Relaxed structures: Ag4Hg2SiGeSe4Te4

In Ag4Hg2SiGeSe4Te4, every Hg atom was replaced by Zn or Cd. Each began in the structure of Ag4Hg2SiGeSe4Te4, and the atoms and the lattice relaxed within its symmetry.

Ag4Zn2SiGeSe4Te4 (C2), relaxed in PBEsol (VASP):
{"group": "C2", "cell": {"a": 8.641, "b": 11.429, "c": 8.592, "beta": 91.4}, "sites": [["Ag", "2a", 0, 0.7459, 0], ["Ag", "2b", 0, 0.2495, 0.5], ["Ag", "4c", 0.2476, 0.0244, 0.7531], ["Ge", "2b", 0, 0.7534, 0.5], ["Se", "4c", 0.011, 0.6328, 0.7312], ["Se", "4c", 0.0134, 0.1372, 0.2241], ["Si", "2a", 0, 0.251, 0], ["Te", "4c", 0.2379, 0.3794, 0.9957], ["Te", "4c", 0.2428, 0.8863, 0.4958], ["Zn", "4c", 0.2493, 0.5167, 0.7533]]}

Ag4Zn2SiGeSe4Te4 (C2), relaxed in r2SCAN (VASP):
{"group": "C2", "cell": {"a": 8.767, "b": 11.379, "c": 8.748, "beta": 91.76}, "sites": [["Ag", "2a", 0, 0.7465, 0], ["Ag", "2b", 0, 0.2502, 0.5], ["Ag", "4c", 0.2482, 0.0248, 0.7531], ["Ge", "2b", 0, 0.7528, 0.5], ["Se", "4c", 0.0139, 0.6334, 0.7266], ["Se", "4c", 0.0154, 0.1376, 0.2192], ["Si", "2a", 0, 0.2502, 0], ["Te", "4c", 0.2345, 0.3791, 0.9943], ["Te", "4c", 0.2394, 0.8859, 0.4944], ["Zn", "4c", 0.2497, 0.5159, 0.7533]]}

Ag4Cd2SiGeSe4Te4 (C2), relaxed in PBEsol (VASP) (doubtful: two programs disagree under PBEsol):
{"group": "C2", "cell": {"a": 8.761, "b": 11.833, "c": 8.674, "beta": 90.6}, "sites": [["Ag", "2a", 0, 0.7484, 0], ["Ag", "2b", 0, 0.2536, 0.5], ["Ag", "4c", 0.248, 0.0241, 0.7545], ["Cd", "4c", 0.25, 0.0155, 0.2471], ["Ge", "2b", 0, 0.7524, 0.5], ["Se", "4c", 0.0001, 0.1432, 0.7762], ["Se", "4c", 0.002, 0.6386, 0.2689], ["Si", "2a", 0, 0.2505, 0], ["Te", "4c", 0.2366, 0.3729, 0.0077], ["Te", "4c", 0.2409, 0.8799, 0.5093]]}

Ag4Cd2SiGeSe4Te4 (C2), relaxed in r2SCAN (VASP) (doubtful: two programs disagree under PBEsol):
{"group": "C2", "cell": {"a": 8.883, "b": 11.817, "c": 8.843, "beta": 90.86}, "sites": [["Ag", "2a", 0, 0.7493, 0], ["Ag", "2b", 0, 0.2542, 0.5], ["Ag", "4c", 0.2487, 0.0237, 0.7544], ["Cd", "4c", 0.2498, 0.5153, 0.7532], ["Ge", "2b", 0, 0.7522, 0.5], ["Se", "4c", 0.0003, 0.6398, 0.274], ["Se", "4c", 0.0013, 0.1434, 0.2184], ["Si", "2a", 0, 0.2495, 0], ["Te", "4c", 0.233, 0.3724, 0.0062], ["Te", "4c", 0.2379, 0.8795, 0.5075]]}
